Co2GeS4 (I-42m)

Co2GeS4 was modelled from Mn2GeSe4 (I-42m) by replacing Se by S, then replacing Mn by Co.

Our DFT code relaxed the cell in PBEsol, with our DFT code's soft PAW datasets, plane waves to 420 eV, Gaussian smearing of 0.1 eV. A copy was also relaxed with the hybrid HSE06 (VASP), the machine-learned potential PET-OMat-S and r2SCAN (our DFT code).

Computing times, on virtual CPUs of a shared AMD EPYC server
Method | k-points | One run
PBEsol (our DFT code) | 10×10×10 | 3.3 min on 1 CPU
r2SCAN (our DFT code) | 10×10×10 | 72 s on 2 CPUs
TASK (GPAW) | 10×10×10 | not given
r2SCAN0 (our DFT code) | 3×3×3 | 2.7 min on 1 CPU
HSE06 (VASP) | 3×3×3 | not given
PET-OMat-S | n/a | under 1 s on 1 CPU
PBEsol+DMFT (w2dynamics) | 8×8×8 | not given
One run is the wall time to compute the 7-atom cell from scratch, at fixed geometry with those k-points, plus any analysis of its bands, orbitals and charges, which differs between methods. Semilocal runs correct the energies, forces and stresses of r2SCAN0 (our DFT code) and HSE06 (VASP) for a coarse k-mesh, and a single run's time leaves them out. DMFT's k-points and times are for primitive cells, which can have fewer atoms, and one run covers its bands and all the iterations of its loop.

The formation energy's elemental references include the S8 molecule. The HSE06 k-mesh is coarse, which can put its gap about 0.1 eV off. Bulk Co2GeS4 was computed with one antiparallel order, which can lower its symmetry. At its relaxed geometry under PBEsol, the parallel order ends about 45 meV per magnetic atom higher, and no other order was tried. A review of the runs doubts the band gap from PBEsol+DMFT (w2dynamics), as the run may have ended in a false, metastable or unconverged electronic or spin state.

Tetragonal, I-42m (No. 121), with a = 4.986 Å, c = 10.080 Å
Co 4d (0, 1/2, 1/4)
Ge 2a (0, 0, 0)
S 8i (0.235, 0.235, 0.3697)

Co has 4 S at 2.14 Å; Ge has 4 S at 2.28 Å.

Property | PBEsol | HSE06 | PET-OMat-S | r2SCAN
Band gap (eV) | 0.00 | 3.01 | n/a | 1.20
Formation energy (eV/atom) | −0.316 | −0.703 | −0.231 | −0.500
Volume per atom (Å³) | 17.90 | 21.26 | 18.98 | 20.16
Bulk modulus (GPa) | n/a | n/a | 41 | 46
Harmonic-mean electron mass (m_e) | n/a | 1.446 | n/a | 1.422
Harmonic-mean hole mass (m_e) | n/a | 1.85 | n/a | n/a
Shear modulus (GPa) | n/a | n/a | 16 | 28

It has no band gap in PBEsol. TASK in the program GPAW disagrees on the harmonic-mean electron mass, giving 1.021 m_e. The hybrid HSE06 in our DFT code has no result, as it relaxes the parent to another structure. The hybrid r2SCAN0 in the program VASP has no result, as it failed a test of convergence. Dynamical mean-field theory (PBEsol+DMFT in w2dynamics; U = 7.3 eV and J = 0.88 eV on Co d; a static U of 3 eV on S p) describes the paramagnet at 600 K. Such results depend on U and J, and some true Mott insulators stay metals. The paramagnet is a metal whose quasiparticles are damped, so its mass enhancement is rough. It has a mass enhancement of 3.2 and unscreened d moments of up to 1.3 μB.

At 0 K, PBEsol finds no imaginary vibration at the zone centre.